Crystal record: Nb2MoSiGe5 (C2)

This crystal was modelled from Nb2WSi6 (C222) by replacing 83.3% of the Si by Ge in an ordered pattern, then replacing W by Mo.

We optimised the atoms and lattice with plane-wave r2SCAN in our DFT code, keeping the symmetry. For comparison we relaxed it with the hybrid HSE06 (our DFT code) and PBEsol (our DFT code).

Computing times, on virtual CPUs of a shared AMD EPYC server
Method | k-points | One run
r2SCAN (our DFT code) | 7×7×5 | 2.3 min on 1 CPU
PBEsol (our DFT code) | 7×7×5 | 69 s on 1 CPU
MVS (VASP) | 7×7×5 | not given
LAK (VASP) | 7×7×5 | not given
HSE06 (our DFT code) | 7×7×5 | 92 s on 6 CPUs
One run is the wall time to compute the 9-atom cell from scratch, at fixed geometry with those k-points, plus any analysis of its bands, orbitals and charges, which differs between methods.

HSE06 tends to make a metal's bands too wide and its moments too large, so a GGA is often nearer to measurement. The density of states is a broadened average over interpolated bands, and can be 20% or more from the value at the Fermi level itself.

The crystal is monoclinic (C2). Its primitive cell in JSON:
{"lattice_angstrom": [[2.4406, -4.2681, -0.002], [2.4406, 4.2681, -0.002], [-0.0054, 0.0, 6.7036]], "species": ["Ge", "Ge", "Ge", "Ge", "Ge", "Si", "Nb", "Nb", "Mo"], "fractional": [[0.6649, 0.3351, 0.0], [0.8272, 0.666, 0.3318], [0.1739, 0.3386, 0.3265], [0.6614, 0.8261, 0.6735], [0.334, 0.1728, 0.6682], [0.3366, 0.6634, 0.0], [0.0034, 0.5014, 0.668], [0.4986, 0.9966, 0.332], [0.0001, 0.9999, 0.0]]}

At 0 K, PBEsol finds no imaginary vibration at the zone centre.

Property | r2SCAN | HSE06 | PBEsol
Formation energy (eV/atom) | −0.262 | −0.339 | −0.393
Volume per atom (Å³) | 15.52 | 15.32 | 15.27
Bulk modulus (GPa) | 166 | n/a | 170
Density of states at E_F (states/eV per atom) | 0.33 | 0.24 | 0.38
Shear modulus (GPa) | 126 | n/a | 125
Debye temperature from elasticity (K) | 522 | n/a | 520

It has no band gap in r2SCAN, and the states at the Fermi level are mainly Nb d and Mo d. It has none in HSE06 either.